Relaxed structures: Cu6SnWSe8

In Cu6SnWSe8, one Cu atom in 12 was replaced by Zn, Cd or Hg. All runs used one cell of 32 atoms, in which the atoms and the lattice relaxed.

Cu6SnWSe8 (I-4m2), relaxed in PBEsol:
{"group": "I-4m2", "cell": {"a": 7.921, "c": 11.184}, "sites": [["Cu", "4e", 0, 0, 0.2468], ["Cu", "8g", 0.2465, 0.2465, 0], ["Se", "8i", 0, 0.2342, 0.6169], ["Se", "8i", 0, 0.2469, 0.1236], ["Sn", "2d", 0, 0.5, 0.75], ["W", "2a", 0, 0, 0]]}

Cu6SnWSe8 (I-4m2), relaxed in r2SCAN:
{"group": "I-4m2", "cell": {"a": 7.988, "c": 11.287}, "sites": [["Cu", "4e", 0, 0, 0.2469], ["Cu", "8g", 0.2467, 0.2467, 0], ["Se", "8i", 0, 0.237, 0.6183], ["Se", "8i", 0, 0.245, 0.1226], ["Sn", "2d", 0, 0.5, 0.75], ["W", "2a", 0, 0, 0]]}

Cu6SnWSe8 (I-4m2), relaxed in HSE06:
{"group": "I-4m2", "cell": {"a": 8.051, "c": 11.4}, "sites": [["Cu", "4e", 0, 0, 0.2479], ["Cu", "8g", 0.2479, 0.2479, 0], ["Se", "8i", 0, 0.2399, 0.6201], ["Se", "8i", 0, 0.2409, 0.1204], ["Sn", "2d", 0, 0.5, 0.75], ["W", "2a", 0, 0, 0]]}

Zn substituting for Cu in Cu6SnWSe8 (I-4m2), 1 in 12, spin-polarized, relaxed in PBEsol:
32
Lattice="5.6222 -0.0023 5.62 5.6222 0.0023 -5.62 0 11.2263 -0.0046" pbc="T T T"
Cu 5.637 2.749 -5.6
Se 6.914 4.309 -4.318
Se 4.232 1.382 -4.231
Se 4.373 6.991 -4.233
Cu 5.613 11.221 -2.855
Sn 8.384 2.765 -2.843
Cu 5.644 5.571 -2.747
Se 1.386 1.377 -1.384
Se 4.202 4.214 -1.397
Se 7.007 6.991 -1.376
Se 6.916 1.295 -1.3
Se 4.314 9.913 -1.309
Cu 2.774 0 0
Cu 8.474 0 0
W 11.24 0 0
Cu 5.619 2.85 -0.016
Cu 2.816 5.613 -0.002
W 5.549 5.613 -0.002
Zn 8.578 5.613 -0.002
Cu 5.619 8.376 0.011
Se 4.314 1.313 1.305
Se 6.916 9.931 1.296
Se 7.007 4.236 1.372
Se 4.202 7.012 1.392
Se 1.386 9.849 1.379
Cu 5.644 5.656 2.742
Sn 8.384 8.462 2.839
Cu 5.613 0.005 2.851
Se 4.373 4.236 4.228
Se 4.232 9.844 4.227
Se 6.914 6.918 4.313
Cu 5.637 8.477 5.596

Zn substituting for Cu in Cu6SnWSe8 (I-4m2), 1 in 12, spin-polarized, relaxed in r2SCAN:
32
Lattice="5.6846 -0.0003 5.659 5.6846 0.0003 -5.659 0 11.3076 -0.0006" pbc="T T T"
Se 4.294 1.38 -4.272
Se 7 4.308 -4.314
Se 4.421 7.05 -4.24
Sn 8.495 2.79 -2.856
Cu 5.678 11.303 -2.863
Cu 5.714 5.6 -2.749
Se 1.39 1.375 -1.385
Se 4.222 4.239 -1.406
Se 7.021 1.325 -1.33
Se 7.09 7.002 -1.339
Se 4.345 9.966 -1.33
Cu 2.806 0 0
Cu 8.571 0 0
W 11.367 0 0
Cu 0.018 2.767 0.018
Cu 5.687 2.873 -0.026
Cu 2.799 5.654 0
W 5.54 5.654 0
Zn 8.706 5.654 0
Cu 5.687 8.434 0.026
Cu 0.018 8.54 -0.018
Se 4.345 1.342 1.329
Se 7.09 4.306 1.338
Se 7.021 9.982 1.329
Se 4.222 7.068 1.405
Se 1.39 9.933 1.384
Cu 5.714 5.708 2.749
Cu 5.678 0.005 2.862
Sn 8.495 8.517 2.856
Se 4.421 4.257 4.24
Se 7 7 4.313
Se 4.294 9.928 4.271

Cd substituting for Cu in Cu6SnWSe8 (I-4m2), 1 in 12, relaxed in PBEsol:
32
Lattice="5.6582 0.0182 5.6511 5.6582 -0.0182 -5.6511 0 11.2911 0.0365" pbc="T T T"
Se 4.274 1.361 -4.264
Se 6.951 4.324 -4.327
Se 4.492 7.139 -4.129
Cu 5.653 11.277 -2.828
Cu 5.676 5.568 -2.738
Sn 2.768 8.543 -2.736
Se 1.4 1.361 -1.393
Se 4.22 4.248 -1.38
Se 6.94 7.076 -1.375
Se 6.949 1.292 -1.297
Se 4.329 9.995 -1.266
W 0.002 0 0
Cu 2.782 0 0
Cu 8.532 0 0
Cu 0.065 2.74 0.046
Cu 5.607 2.845 -0.029
Cu 2.837 5.646 0.018
W 5.577 5.646 0.018
Cd 8.738 5.646 0.018
Cu 0.065 8.551 -0.01
Cu 5.607 8.446 0.065
Se 4.329 1.296 1.303
Se 6.949 9.999 1.334
Se 6.94 4.216 1.412
Se 4.22 7.043 1.417
Se 1.4 9.93 1.429
Sn 2.768 2.749 2.773
Cu 5.676 5.723 2.774
Cu 5.653 0.014 2.864
Se 4.492 4.152 4.166
Se 4.274 9.93 4.301
Se 6.951 6.967 4.363

Cd substituting for Cu in Cu6SnWSe8 (I-4m2), 1 in 12, relaxed in r2SCAN:
32
Lattice="5.7075 0.0205 5.696 5.7075 -0.0205 -5.696 0 11.3838 0.0411" pbc="T T T"
Se 7.027 4.334 -4.335
Se 7.107 10.002 -4.26
Se 4.518 7.204 -4.145
Cu 5.731 5.608 -2.751
Sn 2.803 8.608 -2.758
Cu 5.702 11.371 -2.842
Se 4.253 4.286 -1.386
Se 6.999 7.114 -1.361
Se 7.032 1.324 -1.328
Se 10.027 10.001 -1.346
Se 4.347 10.06 -1.288
W 0 0 0
Cu 2.807 0 0
Cu 8.604 0 0
Cu 0.067 2.763 0.046
Cu 5.657 2.869 -0.033
Cu 2.841 5.692 0.021
W 5.599 5.692 0.021
Cd 8.834 5.692 0.021
Cu 0.067 8.621 -0.005
Cu 5.657 8.515 0.074
Se 4.347 1.323 1.329
Se 10.027 1.383 1.387
Se 6.999 4.27 1.402
Se 4.253 7.098 1.428
Se 7.032 10.06 1.37
Sn 2.803 2.776 2.799
Cu 5.731 5.775 2.793
Cu 5.702 0.013 2.884
Se 4.518 4.179 4.187
Se 7.107 1.382 4.301
Se 7.027 7.05 4.377

Cd substituting for Cu in Cu6SnWSe8 (I-4m2), 1 in 12, relaxed in HSE06:
32
Lattice="5.7467 0.0241 5.7441 5.7467 -0.0241 -5.7441 0 11.5142 0.0482" pbc="T T T"
Se 7.087 4.357 -4.358
Se 7.129 10.137 -4.313
Se 4.523 7.286 -4.172
Cu 5.776 5.672 -2.789
Sn 2.823 8.709 -2.773
Cu 5.736 11.497 -2.847
Se 7.09 1.354 -1.356
Se 4.305 4.37 -1.364
Se 7.037 7.159 -1.344
Se 10.116 10.142 -1.324
Se 4.367 10.159 -1.3
W -0.001 0 0
Cu 2.84 0 0
Cu 8.642 0 0
Cu 0.061 2.804 0.042
Cu 5.703 2.895 -0.028
Cu 2.838 5.757 0.024
W 5.649 5.757 0.024
Cd 8.924 5.757 0.024
Cu 0.061 8.71 0.006
Cu 5.703 8.619 0.077
Se 4.367 1.355 1.348
Se 10.116 1.373 1.373
Se 7.037 4.355 1.392
Se 4.305 7.144 1.412
Se 7.09 10.16 1.404
Sn 2.823 2.805 2.821
Cu 5.776 5.843 2.837
Cu 5.736 0.017 2.895
Se 4.523 4.228 4.22
Se 7.129 1.378 4.361
Se 7.087 7.158 4.407

Hg substituting for Cu in Cu6SnWSe8 (I-4m2), 1 in 12, relaxed in PBEsol:
32
Lattice="5.655 0.0241 5.6605 5.655 -0.0241 -5.6605 0 11.3092 0.0484" pbc="T T T"
Se 6.936 4.332 -4.335
Se 7.053 9.926 -4.216
Se 4.504 7.178 -4.097
Sn 8.402 2.72 -2.894
Cu 5.645 11.292 -2.822
Cu 5.677 5.579 -2.731
Se 4.217 4.26 -1.377
Se 6.93 7.084 -1.363
Se 6.933 1.29 -1.296
Se 9.925 9.929 -1.336
Se 4.323 10.011 -1.255
W 0.001 0 0
Cu 2.78 0 0
Cu 8.522 0 0
Cu 0.071 2.741 0.046
Cu 5.598 2.853 -0.025
Cu 2.837 5.655 0.024
W 5.577 5.655 0.024
Hg 8.818 5.655 0.024
Cu 0.071 8.569 0.002
Cu 5.598 8.456 0.073
Se 4.323 1.298 1.303
Se 6.933 10.019 1.344
Se 9.925 1.381 1.385
Se 6.93 4.225 1.411
Se 4.217 7.049 1.425
Cu 5.677 5.73 2.78
Cu 5.645 0.018 2.87
Sn 8.402 8.589 2.942
Se 4.504 4.131 4.145
Se 7.053 1.383 4.264
Se 6.936 6.977 4.384

Hg substituting for Cu in Cu6SnWSe8 (I-4m2), 1 in 12, relaxed in r2SCAN:
32
Lattice="5.7041 0.0293 5.7076 5.7041 -0.0293 -5.7076 0 11.41 0.0586" pbc="T T T"
Se 6.998 4.34 -4.338
Se 7.101 10.026 -4.249
Se 4.55 7.27 -4.082
Cu 5.689 11.393 -2.831
Cu 5.736 5.618 -2.725
Sn 2.776 8.64 -2.732
Se 4.226 4.298 -1.385
Se 7.009 1.325 -1.325
Se 7.002 7.097 -1.311
Se 10.016 10.026 -1.325
Se 4.339 10.082 -1.269
Cu 2.806 0 0
Cu 8.589 0 0
W 11.405 0 0
Cu 0.075 2.76 0.046
Cu 5.644 2.891 -0.029
Cu 2.817 5.705 0.029
W 5.566 5.705 0.029
Hg 9.025 5.705 0.029
Cu 0.075 8.65 0.012
Cu 5.644 8.519 0.088
Se 4.339 1.328 1.328
Se 10.016 1.384 1.384
Se 7.002 4.313 1.37
Se 4.226 7.112 1.443
Se 7.009 10.085 1.384
Sn 2.776 2.77 2.791
Cu 5.736 5.792 2.784
Cu 5.689 0.017 2.889
Se 4.55 4.14 4.141
Se 7.101 1.384 4.308
Se 6.998 7.07 4.396

Hg substituting for Cu in Cu6SnWSe8 (I-4m2), 1 in 12, relaxed in HSE06:
32
Lattice="5.741 0.0333 5.7568 5.741 -0.0333 -5.7568 0 11.5379 0.0666" pbc="T T T"
Se 7.059 4.362 -4.365
Se 7.117 10.156 -4.304
Se 4.536 7.339 -4.117
Cu 5.784 5.682 -2.765
Cu 5.719 11.515 -2.835
Sn 2.79 8.74 -2.747
Se 7.063 1.353 -1.354
Se 4.29 4.382 -1.36
Se 7.044 7.149 -1.306
Se 4.354 10.177 -1.283
Se 10.1 10.163 -1.302
Cu 2.836 0 0
Cu 8.621 0 0
W 11.475 0 0
Cu 0.064 2.805 0.041
Cu 5.693 2.914 -0.018
Cu 2.826 5.769 0.033
W 5.631 5.769 0.033
Hg 9.097 5.769 0.033
Cu 0.064 8.733 0.026
Cu 5.693 8.623 0.085
Se 4.354 1.361 1.35
Se 10.1 1.375 1.369
Se 7.044 4.389 1.373
Se 4.29 7.156 1.427
Se 7.063 10.185 1.421
Sn 2.79 2.798 2.813
Cu 5.784 5.856 2.832
Cu 5.719 0.023 2.901
Se 4.536 4.199 4.184
Se 7.117 1.382 4.37
Se 7.059 7.176 4.432
